Relaxed structures: ScNiSb

In ScNiSb, one Ni atom in 8 was replaced by Co, Ir or Au. All runs used one cell of 24 atoms, in which the atoms and the lattice relaxed.

Co substituting for Ni in ScNiSb (F-43m), 1 in 8, relaxed in PBE (VASP):
{"group": "F-43m", "cell": {"a": 12.237}, "sites": [["Co", "4d", 0.25, 0.25, 0.75], ["Ni", "4c", 0.25, 0.25, 0.25], ["Ni", "24f", 0, 0, 0.2507], ["Sb", "16e", 0.1249, 0.1249, 0.1249], ["Sb", "16e", 0.126, 0.126, 0.626], ["Sc", "16e", 0.1246, 0.1246, 0.3754], ["Sc", "16e", 0.1262, 0.1262, 0.8738]]}

Ir substituting for Ni in ScNiSb (F-43m), 1 in 8, relaxed in PBE (VASP):
{"group": "F-43m", "cell": {"a": 12.312}, "sites": [["Ir", "4d", 0.25, 0.25, 0.75], ["Ni", "4c", 0.25, 0.25, 0.25], ["Ni", "24f", 0, 0, 0.2509], ["Sb", "16e", 0.1229, 0.1229, 0.6229], ["Sb", "16e", 0.1253, 0.1253, 0.1253], ["Sc", "16e", 0.1237, 0.1237, 0.8763], ["Sc", "16e", 0.1252, 0.1252, 0.3748]]}

Au substituting for Ni in ScNiSb (F-43m), 1 in 8, spin-polarized, relaxed in PBE (VASP):
{"group": "F-43m", "cell": {"a": 12.343}, "sites": [["Au", "4d", 0.25, 0.25, 0.75], ["Ni", "4c", 0.25, 0.25, 0.25], ["Ni", "24f", 0, 0, 0.2493], ["Sb", "16e", 0.1192, 0.1192, 0.6192], ["Sb", "16e", 0.1253, 0.1253, 0.1253], ["Sc", "16e", 0.1209, 0.1209, 0.8791], ["Sc", "16e", 0.1263, 0.1263, 0.3737]]}
